Crystal record: Al3PAsSb (Cm)

Al3PAsSb was derived from In3PAsSb (Cm; itself made from InP by substitution) by replacing In by Al.

Method
PBE: plane-wave DFT (VASP), gave the structure
PET-OMat-S: machine-learned potential, relaxed for itself

Computing times, on virtual CPUs of a shared server
Method | k-points | One run
PBE (VASP) | 6×6×4 | 4.2 min on 2 CPUs
PET-OMat-S | n/a | under 1 s on 1 CPU
One run is the wall time to compute the 12-atom cell from scratch, at fixed geometry with those k-points, plus any analysis of its bands, orbitals and charges, which differs between methods.

The formation energy's elemental references include orthorhombic P.

Structure
{"space_group": "Cm (No. 8)", "abc_angstrom": [21.374, 4.117, 7.141], "angles": [90, 109.39, 90], "sites": [["P", "2a", 0.1221, 0, 0.1176], ["P", "2a", 0.4589, 0, 0.1249], ["As", "2a", 0.793, 0, 0.1293], ["As", "2a", 0.9603, 0, 0.629], ["Al", "2a", 0.9999, 0, 0.0075], ["Al", "2a", 0.4933, 0, 0.486], ["Al", "2a", 0.6668, 0, 0.0213], ["Al", "2a", 0.8393, 0, 0.4937], ["Al", "2a", 0.1627, 0, 0.4706], ["Al", "2a", 0.3379, 0, 0.0181], ["Sb", "2a", 0.6231, 0, 0.626], ["Sb", "2a", 0.2927, 0, 0.6261]]}

Properties
Band gap (eV): PBE gives 0.63
Formation energy (eV/atom): PBE gives −0.367, PET-OMat-S gives −0.362
Volume per atom (Å³): PBE gives 24.69, PET-OMat-S gives 24.70
Bulk modulus (GPa): PET-OMat-S gives 63
Harmonic-mean electron mass (m_e): PBE gives 0.137

In PBE the gap is direct; the valence edge is mainly Sb p; the conduction edge is mainly Al s and P s.

Stability
At 0 K, PET-OMat-S finds no imaginary vibration in a supercell of 24 atoms.